TiRhZn (P4mm)

The starting structure is a calculated one from the Alexandria database (agm003611406).

We optimised the atoms and lattice with plane-wave r2SCAN, keeping the symmetry. For comparison we relaxed it with the hybrid HSE06.

Computing times, on virtual CPUs of a shared AMD EPYC server
Method | k-points | One run
r2SCAN | 14×14×4 | 1.8 min on 1 CPU
r2SCAN+rVV10 | 14×14×4 | 63 s on 1 CPU
HISS | 11×11×3 | 84 s on 4 CPUs
HSE06 | 11×11×3 | 76 s on 4 CPUs
PBEsol+DMFT (w2dynamics) | 16×16×6 | not given
One run is the wall time to compute the 6-atom cell from scratch, at fixed geometry with those k-points, plus any analysis of its bands, orbitals and charges, which differs between methods. DMFT's k-points and times are for primitive cells, which can have fewer atoms, and one run covers its bands and all the iterations of its loop.

The plasma energy is the unscreened one, from the bands' slopes on the Fermi surface, which was sampled on a fine grid of its own, and not on the k-mesh. It is not the plasmon's energy, which is shifted by transitions between bands. Among metals that have been measured, Drude fits to optical data mostly come within 10% of such values for simple and noble metals. They are up to about 40% lower for transition metals and their compounds, and lower still for strongly correlated ones. The mean over directions is a root mean square, and can be far from the value in any one direction: here the values in the basal plane and along c differ by a factor of up to 3.4. The resistivity is only the part that phonons cause in a perfect, ordered crystal, by the Boltzmann equation with harmonic phonons and no thermal expansion. In tests, half of 74 compounds measured 1.1 to 2 times r2SCAN's value, or 1.2 to 2.1 times PBEsol's, in part from their defects. A quarter measured more, carbides often several times as much, and a few about a third less than was computed. The mean over directions is the inverse of the mean conductivity, and is near a polycrystal's value. HSE06 tends to make a metal's bands too wide and its moments too large, so a GGA is often nearer to measurement.

Property | Method and value
Formation energy (eV/atom) | r2SCAN gives −0.580, HSE06 gives −0.668
Volume per atom (Å³) | r2SCAN gives 14.50, HSE06 gives 14.62
Resistivity from phonons at 300 K (mean over directions), in μΩ cm | r2SCAN gives 55.2
Drude plasma energy (mean over directions), in eV | r2SCAN gives 2.63

It has no band gap in r2SCAN, and the states at the Fermi level are mainly Ti d. It has none in HISS or HSE06 either. Dynamical mean-field theory (PBEsol+DMFT in w2dynamics; U = 4.5 eV and J = 0.67 eV on Rh d; U = 3.7 eV and J = 0.57 eV on Ti d) describes the paramagnet at 600 K. Such results depend on U and J. The paramagnet is a Fermi liquid. It has a mass enhancement of 1.3 and no large unscreened d moment.

At 0 K, r2SCAN finds no imaginary vibration in a supercell of 192 atoms.

Tetragonal, P4mm (No. 99), with a = 2.989 Å, c = 9.741 Å
Ti 1a (0, 0, 0.998), 1a (0, 0, 0.340)
Zn 1a (0, 0, 0.682), 1b (1/2, 1/2, 0.525)
Rh 1b (1/2, 1/2, 0.163), 1b (1/2, 1/2, 0.848)